Relaxed structures: Ga4Te2SeS

One point defect at a time was put into a sheet of Ga4Te2SeS: Ga vacancy (site 5 of 8); Ga vacancy (site 6 of 8); Ga vacancy (site 7 of 8). The perfect cell has 32 atoms. Its lattice was held, and the atoms relaxed.

A sheet of Ga4Te2SeS, relaxed in r2SCAN:
32
Lattice="13.3959 0 0 0 7.803 0 0 0 18.2349" pbc="T T F"
Te 1.065 1.951 6.531
Te 1.065 5.852 6.531
Te 7.856 1.951 6.716
Te 7.856 5.852 6.716
Se 4.478 0 6.874
Se 4.478 3.901 6.874
S 11.155 0 7.011
S 11.155 3.901 7.011
Ga 13.32 0 7.887
Ga 3.339 1.951 7.928
Ga 13.32 3.901 7.887
Ga 3.339 5.852 7.928
Ga 6.657 0 8.033
Ga 10.175 1.951 8.008
Ga 6.657 3.901 8.033
Ga 10.175 5.852 8.008
Ga 0.037 0 10.32
Ga 0.037 3.901 10.32
Ga 3.182 1.951 10.361
Ga 3.182 5.852 10.361
Ga 6.666 0 10.467
Ga 10.215 1.951 10.45
Ga 6.666 3.901 10.467
Ga 10.215 5.852 10.45
S 1.038 1.951 11.288
S 1.038 5.852 11.288
Se 11.309 0 11.549
Se 11.309 3.901 11.549
Te 4.314 0 11.727
Te 4.314 3.901 11.727
Te 7.896 1.951 11.756
Te 7.896 5.852 11.756

A sheet of Ga4Te2SeS, relaxed in PBEsol:
32
Lattice="13.2867 0 0 0 7.7381 0 0 0 18.2349" pbc="T T F"
Te 1.055 1.935 6.528
Te 1.055 5.804 6.528
Te 7.792 1.935 6.706
Te 7.792 5.804 6.706
Se 4.441 0 6.851
Se 4.441 3.869 6.851
S 11.063 0 6.992
S 11.063 3.869 6.992
Ga 13.211 0 7.9
Ga 3.313 1.935 7.928
Ga 13.211 3.869 7.9
Ga 3.313 5.804 7.928
Ga 6.6 0 8.034
Ga 10.095 1.935 8.01
Ga 6.6 3.869 8.034
Ga 10.095 5.804 8.01
Ga 0.037 0 10.326
Ga 0.037 3.869 10.326
Ga 3.16 1.935 10.354
Ga 10.133 1.935 10.445
Ga 3.16 5.804 10.354
Ga 10.133 5.804 10.445
Ga 6.608 0 10.458
Ga 6.608 3.869 10.458
S 1.032 1.935 11.31
S 1.032 5.804 11.31
Se 11.212 0 11.569
Se 11.212 3.869 11.569
Te 4.281 0 11.737
Te 4.281 3.869 11.737
Te 7.83 1.935 11.759
Te 7.83 5.804 11.759

A neutral Ga vacancy (site 5 of 8) in a sheet of Ga4Te2SeS, 32-atom cell, spin-polarized, relaxed in r2SCAN:
31
Lattice="13.3959 0 0 0 7.803 0 0 0 18.2349" pbc="T T F"
Te 1.112 5.808 6.445
Te 1.053 1.937 6.462
Te 7.715 1.867 6.778
Te 7.736 5.657 6.783
S 11.075 3.863 6.934
Se 4.467 7.436 6.875
S 11.069 7.748 6.953
Ga 13.273 3.885 7.723
Ga 13.302 7.782 7.712
Se 4.063 3.265 7.907
Ga 10.115 1.91 7.954
Ga 3.292 5.721 8.018
Ga 10.114 5.784 7.978
Ga 6.552 7.646 8.025
Ga 6.559 3.741 8.25
Ga 0.1 0.047 10.135
Ga 0.056 4.025 10.149
Ga 3.434 2.408 10.196
Ga 6.773 0.015 10.438
Ga 10.248 1.994 10.396
Ga 10.285 5.896 10.42
Ga 3.168 6.021 10.411
Ga 6.746 3.98 10.67
S 1.233 2.098 10.899
S 1.003 5.944 11.252
Se 11.419 0.08 11.457
Te 4.342 0.306 11.508
Se 11.387 3.925 11.48
Te 7.982 1.947 11.803
Te 8.022 5.942 11.841
Te 4.377 4.172 11.906

A neutral Ga vacancy (site 5 of 8) in a sheet of Ga4Te2SeS, 32-atom cell, spin-polarized, relaxed in PBEsol:
31
Lattice="13.2867 0 0 0 7.7381 0 0 0 18.2349" pbc="T T F"
Te 1.102 5.757 6.429
Te 1.13 1.914 6.528
Te 7.659 1.865 6.763
Te 7.661 5.613 6.768
S 10.989 3.831 6.922
Se 4.415 7.406 6.877
S 10.982 7.688 6.934
Ga 13.177 3.842 7.735
Ga 13.201 7.715 7.723
Se 4.02 3.215 7.874
Ga 10.04 1.896 7.957
Ga 3.254 5.663 8.008
Ga 10.035 5.742 7.976
Ga 6.501 7.601 8.03
Ga 6.495 3.72 8.247
Ga 0.097 0.041 10.14
Ga 3.397 2.382 10.161
Ga 0.051 3.999 10.156
Ga 6.718 0.011 10.432
Ga 10.16 1.977 10.393
Ga 10.198 5.851 10.413
Ga 3.135 5.965 10.4
Ga 6.688 3.944 10.661
S 1.218 2.073 10.92
S 0.991 5.89 11.284
Se 11.32 0.078 11.479
Te 4.301 0.306 11.499
Se 11.284 3.894 11.497
Te 7.913 1.926 11.811
Te 7.954 5.895 11.847
Te 4.335 4.126 11.893

A neutral Ga vacancy (site 6 of 8) in a sheet of Ga4Te2SeS, 32-atom cell, spin-polarized, relaxed in r2SCAN:
31
Lattice="13.3959 0 0 0 7.803 0 0 0 18.2349" pbc="T T F"
Te 7.973 2.027 6.471
Te 7.973 5.776 6.471
Te 1.316 1.897 6.671
Te 1.316 5.906 6.671
S 11.315 0 6.855
S 11.409 3.901 6.87
Se 4.447 3.901 7
Ga 10.262 1.973 7.74
Ga 10.262 5.83 7.74
Ga 13.387 0 7.927
Ga 0.094 3.901 7.918
Ga 6.736 3.901 7.879
Se 5.088 0 7.951
Ga 3.47 1.968 8.253
Ga 3.47 5.835 8.253
Ga 6.167 0 10.242
Ga 10.148 1.927 10.175
Ga 10.148 5.876 10.175
Ga 6.526 3.901 10.288
Ga 13.347 0 10.367
Ga 13.325 3.901 10.359
Ga 3.034 2.003 10.641
Ga 3.034 5.8 10.641
Se 11.14 0 11.417
Te 7.728 1.847 11.352
S 0.856 1.971 11.432
Se 11.086 3.901 11.396
S 0.856 5.832 11.432
Te 7.728 5.956 11.352
Te 4.351 3.901 11.906
Te 4.144 0 11.954

A neutral Ga vacancy (site 6 of 8) in a sheet of Ga4Te2SeS, 32-atom cell, spin-polarized, relaxed in PBEsol:
31
Lattice="13.2867 0 0 0 7.7381 0 0 0 18.2349" pbc="T T F"
Te 7.868 1.922 6.537
Te 7.868 5.816 6.537
Te 1.3 1.88 6.669
Te 1.3 5.858 6.669
S 11.224 0 6.838
S 11.296 3.869 6.846
Se 4.403 3.869 6.965
Ga 10.18 1.95 7.751
Ga 10.18 5.789 7.751
Se 5.07 0 7.911
Ga 13.269 0 7.943
Ga 0.077 3.869 7.922
Ga 6.682 3.869 7.874
Ga 3.449 1.951 8.239
Ga 3.449 5.787 8.239
Ga 6.135 0 10.193
Ga 10.08 1.912 10.179
Ga 10.08 5.826 10.179
Ga 6.461 3.869 10.275
Ga 13.238 0 10.375
Ga 13.209 3.869 10.359
Ga 3.019 1.99 10.625
Ga 3.019 5.748 10.625
Te 7.669 1.826 11.346
Te 7.669 5.912 11.346
S 0.855 1.955 11.442
Se 10.993 3.869 11.43
S 0.855 5.783 11.442
Se 11.048 0 11.452
Te 4.137 0 11.929
Te 4.326 3.869 11.912

A neutral Ga vacancy (site 7 of 8) in a sheet of Ga4Te2SeS, 32-atom cell, spin-polarized, relaxed in r2SCAN:
31
Lattice="13.3959 0 0 0 7.803 0 0 0 18.2349" pbc="T T F"
Te 0.889 1.951 6.466
Te 1.046 5.852 6.482
Te 7.847 1.951 6.737
Te 7.812 5.852 6.741
Se 4.505 3.954 6.945
Se 4.505 7.751 6.945
S 11.114 3.908 6.973
S 11.114 7.796 6.973
Ga 3.304 1.951 7.271
Ga 13.25 3.969 7.921
Ga 13.25 7.735 7.921
Ga 10.182 1.951 8.022
Ga 3.201 5.852 8.034
Ga 10.158 5.852 8.021
Ga 6.735 0.017 8.145
Ga 6.735 3.884 8.145
Ga 0.096 0.089 10.34
Ga 0.096 3.813 10.34
Ga 10.24 1.951 10.467
Ga 3.187 5.852 10.469
Ga 10.244 5.852 10.469
Ga 6.641 3.908 10.575
Ga 6.641 7.797 10.575
S 1.21 1.951 11.048
S 1.018 5.852 11.262
Se 11.335 0.005 11.538
Se 11.335 3.897 11.538
Te 4.323 0.061 11.741
Te 4.323 3.84 11.741
Te 7.937 1.951 11.789
Te 7.945 5.852 11.799

A neutral Ga vacancy (site 7 of 8) in a sheet of Ga4Te2SeS, 32-atom cell, spin-polarized, relaxed in PBEsol:
31
Lattice="13.2867 0 0 0 7.7381 0 0 0 18.2349" pbc="T T F"
Te 0.896 1.935 6.539
Te 1.04 5.804 6.498
Te 7.815 1.935 6.69
Te 7.773 5.804 6.689
Se 4.5 3.939 6.914
Se 4.5 7.669 6.914
S 11.046 3.878 6.978
S 11.046 7.729 6.978
Ga 3.317 1.935 7.332
Ga 10.111 1.935 8.022
Ga 13.157 3.947 7.975
Ga 3.195 5.804 8.039
Ga 10.075 5.804 8.023
Ga 13.157 7.66 7.975
Ga 6.712 0.015 8.111
Ga 6.712 3.854 8.111
Ga 0.086 0.07 10.391
Ga 0.086 3.799 10.391
Ga 6.581 0.012 10.529
Ga 10.153 1.935 10.459
Ga 6.581 3.858 10.529
Ga 3.18 5.804 10.471
Ga 10.117 5.804 10.468
S 1.154 1.935 11.171
S 1.024 5.804 11.325
Te 4.231 0.206 11.596
Te 4.231 3.663 11.596
Se 11.206 3.875 11.569
Se 11.206 7.732 11.569
Te 7.868 1.935 11.784
Te 7.812 5.804 11.799
